Crystal record: SbGaS3 (R3m)

This crystal was derived from InGaTe3 (R3m; itself made from In2Te3 by substitution) by replacing Te by S, then replacing In by Sb.

HSE06+D3: hybrid DFT (VASP), gave the structure
r2SCAN+D3(BJ): meta-GGA DFT (VASP), relaxed for itself
PET-OMAD-S+D3(BJ): machine-learned potential, relaxed for itself

Computing times, on virtual CPUs of a shared AMD EPYC server
Method | k-points | One run
HSE06+D3 (VASP) | 5×5×5 | 6.8 min on 16 CPUs
r2SCAN+D3(BJ) (VASP) | 8×8×8 | 2.6 min on 1 CPU
r2SCAN+rVV10 (VASP) | 8×8×8 | 4.5 min on 2 CPUs
r2SCAN0 (VASP) | 5×5×5 | 3.7 min on 16 CPUs
PET-OMAD-S+D3(BJ) | n/a | under 1 s on 1 CPU
One run is the wall time to compute the 5-atom cell from scratch, at fixed geometry with those k-points, plus any analysis of its bands, orbitals and charges, which differs between methods. Semilocal runs correct the energies, forces and stresses of HSE06+D3 (VASP) for a coarse k-mesh, and a single run's time leaves them out.

Spin-orbit coupling is left out of the properties listed below, though the crystal holds Sb. The formation energy's elemental references include the S8 molecule. HSE06+D3 (VASP): In tests on layered crystals, this functional mostly had a layer's own lattice within 1%, but put the layers 2 to 3% too far apart. The HSE06+D3 k-mesh is coarse, which can put its gap about 0.05 eV off.

The crystal is trigonal (R3m). Its primitive cell in POSCAR format:
SbGaS3
1.0
1.8463 3.1979 0
-1.8463 3.1979 0
0 -2.1319 9.1166
Ga Sb S
1 1 3
Direct
0.3986 0.3986 0.1958
0.6055 0.6055 0.8165
0.2181 0.2181 0.6543
0.7711 0.7711 0.3132
0.0067 0.0067 0.0201

At 0 K, PET-OMAD-S+D3(BJ) finds no imaginary vibration in a supercell of 20 atoms.

Property | HSE06+D3 | r2SCAN+D3(BJ) | PET-OMAD-S+D3(BJ)
Band gap (eV) | 1.07 | 0.65 | n/a
Formation energy (eV/atom) | n/a | −0.489 | −0.534
Volume per atom (Å³) | 21.53 | 21.31 | 19.67
Bulk modulus (GPa) | n/a | n/a | 57
Harmonic-mean electron mass (m_e) | 0.402 | 0.388 | n/a
Harmonic-mean hole mass (m_e) | 0.70 | 0.67 | n/a

In HSE06+D3 the gap is indirect. r2SCAN0 typically makes a semiconductor's gap 0.7 eV too wide. The hybrid r2SCAN0 in the program VASP disagrees on the band gap, giving 1.81 eV.